Relaxed structures: NiSO

A second layer was laid on a sheet of NiSO, in different stackings. The atoms and the in-plane lattice relaxed, and the threefold axis kept the layers from sliding.

A sheet of NiSO, relaxed in rev-vdW-DF2 (VASP):
3
Lattice="3.0667 0 0 -1.5333 2.6558 0 0 0 15.169" pbc="T T F"
O 1.533 0.885 6.511
Ni 0 0 7.406
S 0 1.771 8.657

A sheet of NiSO, two layers, turned 180°, O over Ni, relaxed in rev-vdW-DF2 (VASP):
6
Lattice="3.0651 0 0 -1.5326 2.6545 0 0 0 20.2917" pbc="T T F"
O 0 0 6.763
Ni 0 1.77 7.645
S 1.533 0.885 8.905
O 0 1.77 11.372
Ni 0 0 12.28
S 1.533 0.885 13.553

A sheet of NiSO, two layers, turned 180°, O over O, relaxed in rev-vdW-DF2 (VASP):
6
Lattice="3.0741 0 0 -1.5371 2.6623 0 0 0 20.2917" pbc="T T F"
O 0 0 6.863
Ni 0 1.775 7.737
S 1.537 0.887 8.982
O 0 0 11.279
Ni 1.537 0.887 12.194
S 0 1.775 13.464

A sheet of NiSO, two layers, turned 180°, O over S, spin-polarized, relaxed in rev-vdW-DF2 (VASP):
6
Lattice="3.114 0 0 -1.557 2.6968 0 0 0 20.9917" pbc="T T F"
O 0 0 7.362
Ni 0 1.798 7.797
S 1.557 0.899 9.732
O 1.557 0.899 11.385
Ni 0 1.798 12.537
S 0 0 13.807
